Relaxed structures: NaFeO2

In NaFeO2, every Na atom was replaced by Li or Ag. Each began in the structure of NaFeO2, and the atoms and the lattice relaxed within its symmetry.

AgFeO2 (C2/m), spin-polarized, unstable to distortion according to a learned potential, relaxed in PBEsol (VASP):
{"group": "C2/m", "cell": {"a": 4.925, "b": 2.739, "c": 6.845, "beta": 106.2}, "sites": [["Ag", "2a", 0, 0, 0], ["Fe", "2c", 0, 0, 0.5], ["O", "4i", 0.1146, 0.5, 0.3486]]}

AgFeO2 (C2/m), held on the lattice of NaFeO2, spin-polarized, relaxed in PBEsol (VASP):
{"group": "C2/m", "cell": {"a": 5.333, "b": 2.948, "c": 5.589, "beta": 108.96}, "sites": [["Ag", "2a", 0, 0, 0], ["Fe", "2d", 0, 0.5, 0.5], ["O", "4i", 0.2248, 0, 0.6825]]}
